Relaxed structures: MoVS4

The amount of P in MoVS4 was varied, by putting it in place of one S atom (site 3 of 4) in cells of 36 and 12 atoms. In each cell the atoms and the lattice relaxed.

MoVS4 (P-3m1), spin-polarized, relaxed in vdW-DF-C09 (SIESTA):
{"group": "P-3m1", "cell": {"a": 3.151, "c": 23.715}, "sites": [["Mo", "2d", "1/3", "2/3", 0.8723], ["S", "2d", "1/3", "2/3", 0.0612], ["S", "2d", "1/3", "2/3", 0.1941], ["S", "2d", "1/3", "2/3", 0.5597], ["S", "2d", "1/3", "2/3", 0.6856], ["V", "2d", "1/3", "2/3", 0.3775]]}

P substituting for S (site 3 of 4) in MoVS4 (P-3m1), 4.17% P, spin-polarized, relaxed in PBE+D3(BJ) (GPAW):
{"group": "P31m", "cell": {"a": 5.456, "c": 23.436}, "sites": [["Mo", "1a", 0, 0, 0.1287], ["Mo", "2b", "1/3", "2/3", 0.1289], ["Mo", "3c", 0, 0.6667, 0.8717], ["P", "1a", 0, 0, 0.4414], ["S", "1a", 0, 0, 0.3176], ["S", "1a", 0, 0, 0.805], ["S", "1a", 0, 0, 0.9385], ["S", "2b", "1/3", "2/3", 0.3145], ["S", "2b", "1/3", "2/3", 0.4421], ["S", "2b", "1/3", "2/3", 0.805], ["S", "2b", "1/3", "2/3", 0.9385], ["S", "3c", 0, 0.6653, 0.684], ["S", "3c", 0, 0.6664, 0.0621], ["S", "3c", 0, 0.6674, 0.1955], ["S", "3c", 0, 0.67, 0.5575], ["V", "1a", 0, 0, 0.6217], ["V", "2b", "1/3", "2/3", 0.6203], ["V", "3c", 0, 0.6604, 0.3787]]}

P substituting for S (site 3 of 4) in MoVS4 (P-3m1), 4.17% P, spin-polarized, relaxed in vdW-DF-C09 (SIESTA):
{"group": "P31m", "cell": {"a": 5.464, "c": 23.565}, "sites": [["Mo", "1a", 0, 0, 0.1284], ["Mo", "2b", "1/3", "2/3", 0.1286], ["Mo", "3c", 0, 0.6667, 0.8719], ["P", "1a", 0, 0, 0.4412], ["S", "1a", 0, 0, 0.3167], ["S", "1a", 0, 0, 0.805], ["S", "1a", 0, 0, 0.9388], ["S", "2b", "1/3", "2/3", 0.314], ["S", "2b", "1/3", "2/3", 0.4416], ["S", "2b", "1/3", "2/3", 0.8051], ["S", "2b", "1/3", "2/3", 0.9388], ["S", "3c", 0, 0.6656, 0.6846], ["S", "3c", 0, 0.6664, 0.0616], ["S", "3c", 0, 0.6674, 0.1953], ["S", "3c", 0, 0.6694, 0.5582], ["V", "1a", 0, 0, 0.6222], ["V", "2b", "1/3", "2/3", 0.621], ["V", "3c", 0, 0.6609, 0.3783]]}
